Relaxed structures: FeAlGe

In FeAlGe, one Fe atom in 8 was replaced by Co, Ni or Cu. All runs used one cell of 24 atoms, in which the atoms and the lattice relaxed.

FeAlGe (P42/mmc), relaxed in r2SCAN+rVV10:
{"group": "P4_2/mmc", "cell": {"a": 4.007, "c": 5.352}, "sites": [["Al", "2c", 0, 0.5, 0], ["Fe", "2e", 0, 0, 0.25], ["Ge", "2d", 0, 0.5, 0.5]]}

FeAlGe (P42/mmc), relaxed in HSE06:
{"group": "P4_2/mmc", "cell": {"a": 3.991, "c": 5.334}, "sites": [["Al", "2c", 0, 0.5, 0], ["Fe", "2e", 0, 0, 0.25], ["Ge", "2d", 0, 0.5, 0.5]]}

Co substituting for Fe in FeAlGe (P42/mmc), 1 in 8, relaxed in r2SCAN:
{"group": "I-4m2", "cell": {"a": 8.039, "c": 10.705}, "sites": [["Al", "8i", 0, 0.2495, 0.6252], ["Al", "8i", 0, 0.2507, 0.1245], ["Co", "2a", 0, 0, 0], ["Fe", "2b", 0, 0, 0.5], ["Fe", "2c", 0, 0.5, 0.25], ["Fe", "2d", 0, 0.5, 0.75], ["Fe", "4e", 0, 0, 0.2465], ["Fe", "4f", 0, 0.5, 0.5006], ["Ge", "8i", 0, 0.2498, 0.3747], ["Ge", "8i", 0, 0.252, 0.8741]]}

Co substituting for Fe in FeAlGe (P42/mmc), 1 in 8, relaxed in PBEsol:
{"group": "I-4m2", "cell": {"a": 8.024, "c": 10.694}, "sites": [["Al", "8i", 0, 0.2495, 0.6251], ["Al", "8i", 0, 0.2506, 0.1244], ["Co", "2a", 0, 0, 0], ["Fe", "2b", 0, 0, 0.5], ["Fe", "2c", 0, 0.5, 0.25], ["Fe", "2d", 0, 0.5, 0.75], ["Fe", "4e", 0, 0, 0.2467], ["Fe", "4f", 0, 0.5, 0.5005], ["Ge", "8i", 0, 0.2498, 0.3747], ["Ge", "8i", 0, 0.2518, 0.8742]]}

Co substituting for Fe in FeAlGe (P42/mmc), 1 in 8, relaxed in r2SCAN+rVV10:
{"group": "I-4m2", "cell": {"a": 8.019, "c": 10.688}, "sites": [["Al", "8i", 0, 0.2495, 0.6252], ["Al", "8i", 0, 0.2507, 0.1245], ["Co", "2a", 0, 0, 0], ["Fe", "2b", 0, 0, 0.5], ["Fe", "2c", 0, 0.5, 0.25], ["Fe", "2d", 0, 0.5, 0.75], ["Fe", "4e", 0, 0, 0.2466], ["Fe", "4f", 0, 0.5, 0.5005], ["Ge", "8i", 0, 0.2498, 0.3747], ["Ge", "8i", 0, 0.2519, 0.8741]]}

Co substituting for Fe in FeAlGe (P42/mmc), 1 in 8, relaxed in HSE06:
{"group": "I-4m2", "cell": {"a": 7.99, "c": 10.653}, "sites": [["Al", "8i", 0, 0.2493, 0.6251], ["Al", "8i", 0, 0.2511, 0.1247], ["Co", "2a", 0, 0, 0], ["Fe", "2b", 0, 0, 0.5], ["Fe", "2c", 0, 0.5, 0.25], ["Fe", "2d", 0, 0.5, 0.75], ["Fe", "4e", 0, 0, 0.2459], ["Fe", "4f", 0, 0.5, 0.5006], ["Ge", "8i", 0, 0.2497, 0.3746], ["Ge", "8i", 0, 0.2524, 0.8737]]}

Ni substituting for Fe in FeAlGe (P42/mmc), 1 in 8, relaxed in r2SCAN:
24
Lattice="4.0473 4.0369 5.3191 -4.0453 4.045 -5.3267 -4.038 -4.047 5.3196" pbc="T T T"
Fe -4.026 3.988 -1.387
Ge -6.044 0.015 0.001
Ge -2.076 0.017 -0.022
Al -4.259 2.022 0.025
Ge -2.04 4.032 0.001
Fe -3.983 -0.046 1.334
Ni -0.038 -0.021 1.344
Fe -0.064 4.112 1.349
Ge -4.072 -2.024 2.68
Al -2.042 0.129 2.692
Al -6.051 0.243 2.656
Ge -4.079 2.026 2.673
Ge 0.015 2.054 2.683
Al 2.008 3.821 2.656
Al -2.048 3.929 2.685
Ge 0.005 6.021 2.702
Fe -4.081 -0.028 4.001
Fe 0.002 4.054 4
Al -3.829 -1.997 5.346
Ge -2.026 -0.012 5.329
Al -3.896 2.01 5.311
Al -0.147 2.004 5.316
Fe 0.021 0.026 6.664
Fe -0.062 0.029 9.387

Ni substituting for Fe in FeAlGe (P42/mmc), 1 in 8, relaxed in PBEsol:
24
Lattice="4.0399 4.0311 5.3102 -4.0375 4.0377 -5.317 -4.0329 -4.0401 5.3117" pbc="T T T"
Ge -4.024 1.983 -2.614
Fe -4.015 3.983 -1.381
Ge -2.07 0.026 -0.019
Al -4.264 2.019 0.029
Ge -2.037 4.016 0.001
Fe -3.98 -0.045 1.333
Ni -0.041 -0.023 1.342
Fe -0.065 4.102 1.346
Al -6.043 0.248 2.648
Al 2.004 3.809 2.649
Ge -4.076 -2.021 2.677
Al -2.038 0.12 2.689
Ge -4.045 2.023 2.669
Ge -0.012 2.051 2.677
Al -2.045 3.934 2.683
Fe -4.077 -0.03 3.995
Fe 0.005 4.051 3.995
Al -3.814 -1.996 5.342
Ge -2.024 0.013 5.323
Al -3.901 2.008 5.302
Al -0.136 2.002 5.307
Ge -1.995 4.019 5.313
Fe 0.018 0.027 6.653
Fe -0.064 0.032 9.37

Ni substituting for Fe in FeAlGe (P42/mmc), 1 in 8, relaxed in r2SCAN+rVV10:
24
Lattice="4.0374 4.0267 5.311 -4.0349 4.0343 -5.3187 -4.0282 -4.0368 5.3117" pbc="T T T"
Fe -4.017 3.979 -1.384
Ge -6.029 0.011 0.001
Ge -2.07 0.016 -0.02
Al -4.236 2.017 0.025
Ge -2.035 4.022 0.001
Fe -3.975 -0.044 1.332
Ni -0.037 -0.02 1.342
Fe -0.063 4.097 1.346
Ge -4.06 -2.019 2.675
Al -2.037 0.126 2.688
Al -6.036 0.232 2.651
Ge -4.068 2.021 2.67
Ge 0.018 2.049 2.679
Al 2.003 3.821 2.652
Al -2.043 3.922 2.682
Ge 0.005 6.007 2.696
Fe -4.07 -0.027 3.995
Fe 0.002 4.044 3.994
Al -3.833 -1.993 5.337
Ge -2.022 -0.01 5.321
Al -3.888 2.004 5.303
Al -0.146 1.999 5.308
Fe 0.02 0.025 6.654
Fe -0.06 0.029 9.373

Ni substituting for Fe in FeAlGe (P42/mmc), 1 in 8, relaxed in HSE06:
24
Lattice="4.0039 4.0599 5.3224 -4.01 4.02 -5.2875 -4.0259 -4.014 5.3042" pbc="T T T"
Ge -4.04 1.978 -2.586
Fe -3.938 3.951 -1.371
Al -4.095 1.949 0.032
Ge -2.053 4.069 0.03
Fe -3.924 -0.183 1.34
Ni 0.089 0.181 1.344
Fe -4.132 3.893 1.361
Fe -0.156 4.193 1.369
Al -5.949 0.025 2.688
Al -1.993 0.039 2.681
Ge -4.026 2.029 2.69
Ge -0.041 2.101 2.697
Al -2.105 4.02 2.702
Al 1.939 4.024 2.679
Fe -3.962 0.158 4.013
Fe -0.082 3.979 4.018
Al -3.996 -1.863 5.322
Ge -2.038 0.05 5.329
Al -0.104 1.948 5.326
Al -3.976 2.119 5.343
Ge -1.984 4.044 5.339
Ge 1.941 4.047 5.307
Ge -0.014 2.024 8.003
Fe -0.106 0.181 9.394

Cu substituting for Fe in FeAlGe (P42/mmc), 1 in 8, relaxed in r2SCAN:
24
Lattice="4.0663 4.066 5.3241 -4.0805 4.0631 -5.311 -4.0529 -4.0489 5.3008" pbc="T T T"
Al -4.212 2.064 -0.018
Ge -2.062 4.096 -0.012
Cu -0.043 0.036 1.324
Fe -3.99 0.059 1.311
Fe -4.045 4.038 1.327
Fe -0.074 3.989 1.345
Al -6.057 -0.287 2.648
Al -2.085 -0.129 2.702
Ge -4.109 2.054 2.665
Ge 0.016 2.116 2.719
Al -2.072 4.178 2.675
Ge 0.018 6.043 2.679
Fe 0.022 0.069 3.867
Fe -4.113 0.057 3.977
Fe -0.008 4.07 3.989
Al -3.895 -1.97 5.254
Ge -2.023 0.029 5.307
Al -3.788 1.998 5.304
Al -0.236 2.035 5.328
Ge 1.946 4.049 5.256
Ge -1.983 4.056 5.301
Al -2.027 0.264 7.948
Ge -0.026 2.031 7.972
Fe -0.06 -0.011 9.408

Cu substituting for Fe in FeAlGe (P42/mmc), 1 in 8, relaxed in PBEsol:
24
Lattice="4.0555 4.0547 5.2961 -4.0721 4.0614 -5.2885 -4.0439 -4.0448 5.2797" pbc="T T T"
Ge -6.037 0.117 -0.012
Al -4.054 2.068 -0.022
Ge -2.059 4.167 -0.022
Cu -0.027 0.02 1.32
Fe -3.98 0.068 1.305
Fe -4.043 4.038 1.319
Fe -0.072 3.974 1.334
Al -6.04 -0.416 2.629
Al -2.072 -0.001 2.69
Ge -4.172 2.053 2.661
Ge 0.087 2.108 2.712
Al -2.073 4.05 2.66
Ge -0.122 6.03 2.65
Fe 0.033 0.07 3.854
Fe -4.109 0.057 3.959
Fe -0.015 4.064 3.968
Al -4.051 -1.98 5.229
Ge 1.941 3.961 5.223
Ge -2.021 -0.11 5.3
Al -3.632 1.989 5.289
Al -0.402 2.031 5.31
Al -2.026 0.405 7.905
Ge 0.114 2.026 7.915
Fe -0.065 -0.03 9.361

Cu substituting for Fe in FeAlGe (P42/mmc), 1 in 8, relaxed in r2SCAN+rVV10:
24
Lattice="4.0545 4.0544 5.316 -4.0684 4.0528 -5.3041 -4.0422 -4.0388 5.2947" pbc="T T T"
Al -4.2 2.059 -0.02
Ge -2.056 4.084 -0.012
Cu -0.042 0.035 1.324
Fe -3.981 0.06 1.309
Fe -4.036 4.03 1.325
Fe -0.073 3.979 1.342
Al -6.041 -0.284 2.645
Al -2.078 -0.129 2.697
Ge -4.098 2.049 2.661
Ge 0.015 2.108 2.713
Al -2.067 4.164 2.67
Ge 0.015 6.027 2.674
Fe 0.022 0.069 3.863
Fe -4.1 0.053 3.972
Fe -0.009 4.058 3.982
Al -3.883 -1.967 5.248
Ge 1.942 4.04 5.25
Ge -2.018 0.026 5.301
Al -3.78 1.992 5.299
Al -0.233 2.031 5.321
Ge -1.979 4.05 5.294
Al -2.022 0.256 7.938
Ge -0.028 2.024 7.961
Fe -0.059 -0.014 9.395

Cu substituting for Fe in FeAlGe (P42/mmc), 1 in 8, relaxed in HSE06:
24
Lattice="4.0389 4.0401 5.3149 -4.0563 4.0449 -5.3052 -4.0292 -4.0275 5.2978" pbc="T T T"
Al -4.166 2.054 -0.021
Ge -2.052 4.077 -0.017
Cu -0.036 0.039 1.325
Fe -3.967 0.064 1.305
Fe -4.03 4.013 1.325
Fe -0.081 3.971 1.343
Al -6.007 -0.26 2.655
Al -2.083 -0.121 2.706
Ge -4.083 2.043 2.666
Ge 0.01 2.111 2.725
Al -2.066 4.159 2.672
Ge 0.026 5.999 2.681
Fe 0.023 0.06 3.855
Fe -4.081 0.05 3.974
Fe -0.014 4.045 3.983
Al -3.911 -1.946 5.243
Ge 1.926 4.019 5.24
Ge -2.011 0.047 5.299
Al -3.777 1.978 5.293
Al -0.231 2.017 5.322
Ge -1.965 4.004 5.285
Al -2.016 0.24 7.94
Ge -0.042 2.015 7.962
Fe -0.057 -0.01 9.406
